Relaxed structures: Ga2AlAs2Sb

Shear strain was applied to Ga2AlAs2Sb between [001] and [010]. The strain is the decrease of the right angle between them, in hundredths of a radian. Indices refer to the conventional cell of the ordered crystal (Cm). Only the atoms relaxed in the strained cells.

Ga2AlAs2Sb (Cm), +0.75% shear strain between [001] and [010], relaxed in PBE (GPAW):
12
Lattice="-0.0156 -4.1695 0 -2.1124 2.0768 -7.4597 9.9377 0.0373 0.0012" pbc="T T T"
As 1.367 -2.083 -7.312
Al 6.823 0.025 -6.714
As 5.452 -2.058 -6.495
Ga 1.142 0.002 -5.918
Sb -1.264 -0.009 -4.772
Ga 4.502 -2.067 -4.163
Sb 2.917 0.019 -3.935
Ga 8.457 -2.056 -3.174
As 6.138 -2.066 -2.236
Al 1.675 0.006 -1.565
As 0.276 -2.079 -1.382
Ga 5.799 0.02 -0.846

Ga2AlAs2Sb (Cm), +1.5% shear strain between [001] and [010], relaxed in PBE (GPAW):
12
Lattice="-0.0313 -4.1695 0 -2.1046 2.0688 -7.4597 9.9377 0.0745 0.0012" pbc="T T T"
As 1.36 -2.081 -7.312
Al 6.823 0.05 -6.714
As 5.444 -2.032 -6.495
Ga 1.142 0.004 -5.918
Sb -1.264 -0.018 -4.772
Ga 4.494 -2.05 -4.163
Sb 2.916 0.039 -3.935
Ga 8.45 -2.028 -3.174
As 6.131 -2.046 -2.236
Al 1.675 0.011 -1.565
As 0.268 -2.072 -1.382
Ga 5.799 0.039 -0.846

Ga2AlAs2Sb (Cm), +2.25% shear strain between [001] and [010], relaxed in PBE (GPAW):
12
Lattice="-0.0469 -4.1695 0 -2.0967 2.0609 -7.4597 9.9377 0.1118 0.0012" pbc="T T T"
As 1.352 -2.079 -7.312
Al 6.823 0.075 -6.714
As 5.435 -2.005 -6.494
Ga 1.143 0.006 -5.918
Sb -1.264 -0.027 -4.773
Ga 4.487 -2.033 -4.162
Sb 2.916 0.058 -3.935
Ga 8.442 -1.999 -3.174
As 6.123 -2.027 -2.237
Al 1.675 0.017 -1.565
As 0.26 -2.066 -1.381
Ga 5.799 0.059 -0.846
